Relaxed structures: CdSb

Films of CdSb with (001) faces were cut to different thicknesses. Each has the bulk's composition, and bare surfaces. The in-plane lattice was held at the bulk's, and all atoms relaxed.

CdSb (Pbca), relaxed in PBE (Quantum ESPRESSO):
{"group": "Pbca", "cell": {"a": 6.596, "b": 8.412, "c": 8.717}, "sites": [["Cd", "8c", 0.0469, 0.6213, 0.867], ["Sb", "8c", 0.1385, 0.0737, 0.1037]]}

The (001) surface of CdSb (Pbca), 4.4 Å film, relaxed in PBE (Quantum ESPRESSO):
8
Lattice="6.595 0 0 0 8.4139 0 0 0 15.3226" pbc="T T F"
Sb 0.813 3.831 6.507
Sb 2.485 8.038 6.507
Cd 6.309 1.399 7.267
Cd 3.584 5.606 7.267
Cd 3.011 2.808 8.055
Cd 0.286 7.015 8.055
Sb 4.11 0.376 8.815
Sb 5.782 4.583 8.815

The (001) surface of CdSb (Pbca), 8.7 Å film, relaxed in PBE (Quantum ESPRESSO):
16
Lattice="6.595 0 0 0 8.4139 0 0 0 19.6824" pbc="T T F"
Sb 0.835 3.74 6.597
Sb 2.463 7.947 6.597
Cd 0.099 1.13 7.312
Cd 3.198 5.337 7.312
Sb 4.197 0.634 8.6
Sb 5.695 4.841 8.6
Cd 2.478 2.909 8.939
Cd 0.82 7.116 8.939
Cd 5.775 2.909 10.743
Cd 4.117 7.116 10.743
Sb 0.9 0.634 11.083
Sb 2.398 4.841 11.083
Cd 3.397 1.13 12.371
Cd 6.496 5.337 12.371
Sb 4.132 3.74 13.085
Sb 5.76 7.947 13.085

The (001) surface of CdSb (Pbca), 13.1 Å film, relaxed in PBE (Quantum ESPRESSO):
24
Lattice="6.595 0 0 0 8.4139 0 0 0 24.0422" pbc="T T F"
Sb 0.849 3.769 6.575
Sb 2.449 7.976 6.575
Cd 0.097 1.187 7.328
Cd 3.201 5.394 7.328
Sb 4.176 0.642 8.589
Sb 5.717 4.848 8.589
Cd 2.574 2.948 8.884
Cd 0.723 7.155 8.884
Cd 6.187 3.15 10.837
Cd 3.706 7.357 10.837
Sb 0.934 0.618 11.117
Sb 2.363 4.825 11.117
Sb 4.232 3.589 12.925
Sb 5.661 7.796 12.925
Cd 2.889 1.057 13.205
Cd 0.408 5.264 13.205
Cd 5.872 1.259 15.158
Cd 4.021 5.466 15.158
Sb 0.878 3.565 15.453
Sb 2.419 7.772 15.453
Cd 3.394 3.02 16.715
Cd 6.498 7.227 16.715
Sb 4.146 0.438 17.467
Sb 5.746 4.645 17.467
